Relaxed structures: SnSe2

In a sheet of SnSe2, one Se atom in 24 was replaced by P, Cl or Bi. All runs used one cell of 36 atoms, in which the atoms and the in-plane lattice relaxed.

A sheet of SnSe2, relaxed in r2SCAN:
36
Lattice="11.5061 6.6431 0 -11.5061 6.6431 0 0 0 16.2194" pbc="T T F"
Se -3.835 2.214 6.536
Se 0 2.214 6.536
Se 3.835 2.214 6.536
Se -9.588 5.536 6.536
Se -5.753 5.536 6.536
Se -1.918 5.536 6.536
Se 1.918 5.536 6.536
Se 5.753 5.536 6.536
Se 9.588 5.536 6.536
Se -3.835 8.857 6.536
Se 0 8.857 6.536
Se 3.835 8.857 6.536
Sn 0 0 8.11
Sn -5.753 3.322 8.11
Sn -1.918 3.322 8.11
Sn 1.918 3.322 8.11
Sn 5.753 3.322 8.11
Sn -7.671 6.643 8.11
Sn -3.835 6.643 8.11
Sn 0 6.643 8.11
Sn 3.835 6.643 8.11
Sn 7.671 6.643 8.11
Sn -1.918 9.965 8.11
Sn 1.918 9.965 8.11
Se -1.918 1.107 9.683
Se 1.918 1.107 9.683
Se -7.671 4.429 9.683
Se -3.835 4.429 9.683
Se 0 4.429 9.683
Se 3.835 4.429 9.683
Se 7.671 4.429 9.683
Se -5.753 7.75 9.683
Se -1.918 7.75 9.683
Se 1.918 7.75 9.683
Se 5.753 7.75 9.683
Se 0 11.072 9.683

P substituting for Se in a sheet of SnSe2, 1 in 24, relaxed in r2SCAN:
36
Lattice="11.467 6.6205 0 -11.467 6.6205 0 0 0 16.2194" pbc="T T F"
Se -3.839 2.217 6.541
Se -0.053 2.237 6.46
Se 3.875 2.237 6.46
Se -1.928 5.526 6.541
Se 5.751 5.526 6.541
Se -3.806 8.838 6.541
Se 0.001 8.808 6.541
Se 3.822 8.808 6.541
Se 1.911 12.076 6.46
Se -5.764 5.535 6.556
Se 1.911 5.482 6.556
Se 9.586 5.535 6.556
Sn 0.066 0.038 8.1
Sn 1.911 3.234 8.1
Sn -5.747 3.318 8.129
Sn -1.906 3.307 8.107
Sn 5.729 3.307 8.107
Sn -3.835 6.628 8.129
Sn 0 6.605 8.129
Sn 3.823 6.605 8.129
Sn 7.658 6.628 8.129
Sn -7.711 6.659 8.1
Sn -1.898 9.938 8.129
Sn 1.911 9.936 8.107
P 1.911 1.103 9.587
Se -1.91 1.116 9.695
Se -3.825 4.415 9.697
Se -0.011 4.406 9.695
Se 3.833 4.406 9.695
Se 7.647 4.415 9.697
Se -5.734 7.737 9.695
Se -1.911 7.724 9.707
Se 1.911 7.721 9.697
Se 5.734 7.724 9.707
Se 0.012 11.028 9.695
Se 3.811 11.028 9.695

P substituting for Se in a sheet of SnSe2, 1 in 24, relaxed in PBEsol:
36
Lattice="11.3531 6.5547 0 -11.3531 6.5547 0 0 0 16.2194" pbc="T T F"
Se -0.056 2.217 6.438
Se 3.84 2.217 6.438
Se 1.892 11.953 6.438
Se -3.801 2.195 6.526
Se 1.892 5.422 6.543
Se -5.711 5.482 6.543
Se -1.91 5.471 6.526
Se 5.694 5.471 6.526
Se 9.496 5.482 6.543
Se 0.001 8.72 6.526
Se 3.784 8.72 6.526
Se -3.768 8.75 6.526
Sn 0.073 0.042 8.097
Sn 1.892 3.194 8.097
Sn -5.69 3.286 8.13
Sn -1.885 3.273 8.107
Sn 5.669 3.273 8.107
Sn 0 6.539 8.13
Sn 3.784 6.539 8.13
Sn -7.641 6.597 8.097
Sn -3.798 6.562 8.13
Sn 7.583 6.562 8.13
Sn -1.879 9.84 8.13
Sn 1.892 9.841 8.107
P 1.892 1.092 9.61
Se -1.888 1.104 9.711
Se -3.784 4.369 9.712
Se -0.008 4.36 9.711
Se 3.792 4.36 9.711
Se 7.568 4.369 9.712
Se -1.892 7.647 9.722
Se 1.892 7.648 9.712
Se 5.677 7.647 9.722
Se -5.681 7.659 9.711
Se 0.012 10.923 9.711
Se 3.772 10.923 9.711

Cl substituting for Se in a sheet of SnSe2, 1 in 24, relaxed in r2SCAN:
36
Lattice="11.5235 6.6531 0 -11.5235 6.6531 0 0 0 16.2194" pbc="T T F"
Se -5.707 5.513 6.495
Se -1.904 5.542 6.548
Se 5.745 5.542 6.548
Se 9.548 5.513 6.495
Se 1.921 5.608 6.495
Se -3.851 8.858 6.548
Se -0.006 8.886 6.548
Se 3.848 8.886 6.548
Se 7.693 8.858 6.548
Se 0.032 2.199 6.566
Se 3.809 2.199 6.566
Se -9.603 5.581 6.566
Sn 1.921 3.445 8.026
Sn -7.58 6.594 8.026
Sn 11.421 6.594 8.026
Sn -1.924 3.329 8.13
Sn 5.766 3.329 8.13
Sn -3.824 6.648 8.125
Sn 7.665 6.648 8.125
Sn -0.004 6.671 8.125
Sn 3.846 6.671 8.125
Sn -1.934 9.967 8.125
Sn 1.921 9.975 8.13
Sn 5.775 9.967 8.125
Cl 1.921 1.109 9.607
Se -1.884 1.092 9.685
Se -3.839 4.434 9.706
Se 0.033 4.412 9.685
Se 3.808 4.412 9.685
Se 7.68 4.434 9.706
Se -7.686 4.476 9.685
Se -5.798 7.745 9.685
Se -1.921 7.762 9.715
Se 1.921 7.764 9.706
Se 5.762 7.762 9.715
Se 0.004 11.129 9.685

Cl substituting for Se in a sheet of SnSe2, 1 in 24, relaxed in PBEsol:
36
Lattice="11.4238 6.5956 0 -11.4238 6.5956 0 0 0 16.2194" pbc="T T F"
Se -5.655 5.463 6.484
Se -1.888 5.496 6.535
Se 5.696 5.496 6.535
Se 9.463 5.463 6.484
Se 1.904 5.562 6.484
Se -3.816 8.781 6.535
Se -0.007 8.808 6.535
Se 3.815 8.808 6.535
Se 7.624 8.781 6.535
Se 0.03 2.181 6.554
Se 3.778 2.181 6.554
Se -9.52 5.531 6.554
Sn 1.904 3.413 8.031
Sn -7.516 6.538 8.031
Sn 11.324 6.538 8.031
Sn -1.91 3.301 8.127
Sn 5.718 3.301 8.127
Sn -3.792 6.591 8.125
Sn -0.004 6.612 8.125
Sn 3.812 6.612 8.125
Sn 7.6 6.591 8.125
Sn -1.916 9.882 8.125
Sn 1.904 9.887 8.127
Sn 5.724 9.882 8.125
Cl 1.904 1.099 9.61
Se -1.869 1.084 9.697
Se -7.62 4.434 9.697
Se -3.806 4.396 9.719
Se 0.03 4.375 9.697
Se 3.778 4.375 9.697
Se 7.614 4.396 9.719
Se -5.746 7.68 9.697
Se -1.904 7.695 9.727
Se 1.904 7.697 9.719
Se 5.712 7.695 9.727
Se 0.004 11.03 9.697

Bi substituting for Se in a sheet of SnSe2, 1 in 24, relaxed in r2SCAN:
36
Lattice="11.5278 6.6556 0 -11.5278 6.6556 0 0 0 16.2194" pbc="T T F"
Se -0.045 2.244 6.464
Se 3.887 2.244 6.464
Se 1.921 5.538 6.54
Se -5.771 5.551 6.54
Se -1.928 5.551 6.538
Se 5.77 5.551 6.538
Se 9.614 5.551 6.54
Se -3.835 8.877 6.538
Se -0.001 8.866 6.538
Se 3.844 8.866 6.538
Se 7.677 8.877 6.538
Se 1.921 12.15 6.464
Sn 0.002 0.001 8.04
Sn 1.921 3.326 8.04
Sn -7.687 6.657 8.04
Sn -1.915 3.324 8.105
Sn 5.758 3.324 8.105
Sn -3.831 6.658 8.118
Sn -0.008 6.664 8.118
Sn 3.85 6.664 8.118
Sn 7.674 6.658 8.118
Sn -1.925 9.972 8.118
Sn 1.921 9.991 8.105
Sn 5.767 9.972 8.118
Se -3.848 4.44 9.677
Se 7.691 4.44 9.677
Se -0.03 4.461 9.684
Se 3.873 4.461 9.684
Se -5.728 7.779 9.684
Se -1.921 7.765 9.697
Se 1.921 7.759 9.677
Se 5.764 7.765 9.697
Se 9.571 7.779 9.684
Se -0.005 11.054 9.684
Se 3.848 11.054 9.684
Bi 1.921 1.109 10.038

Bi substituting for Se in a sheet of SnSe2, 1 in 24, relaxed in PBEsol:
36
Lattice="11.4132 6.5894 0 -11.4132 6.5894 0 0 0 16.2194" pbc="T T F"
Se -0.058 2.23 6.425
Se 3.862 2.23 6.425
Se 1.902 12.014 6.425
Se -5.7 5.487 6.523
Se -1.905 5.494 6.535
Se 1.902 5.499 6.523
Se 5.709 5.494 6.535
Se 9.504 5.487 6.523
Se -3.801 8.786 6.535
Se -0.002 8.782 6.535
Se 3.806 8.782 6.535
Se 7.605 8.786 6.535
Sn 0.007 0.004 8.008
Sn 1.902 3.287 8.008
Sn -7.616 6.593 8.008
Sn -1.89 3.288 8.114
Sn 5.694 3.288 8.114
Sn -3.793 6.59 8.129
Sn -0.006 6.599 8.129
Sn 3.81 6.599 8.129
Sn 7.598 6.59 8.129
Sn -1.907 9.874 8.129
Sn 1.902 9.898 8.114
Sn 5.712 9.874 8.129
Se -3.803 4.392 9.702
Se -0.011 4.402 9.698
Se 3.815 4.402 9.698
Se 7.608 4.392 9.702
Se -5.694 7.693 9.698
Se -1.902 7.688 9.724
Se 1.902 7.689 9.702
Se 5.707 7.688 9.724
Se 9.498 7.693 9.698
Se -0.002 10.969 9.698
Se 3.807 10.969 9.698
Bi 1.902 1.098 10.017
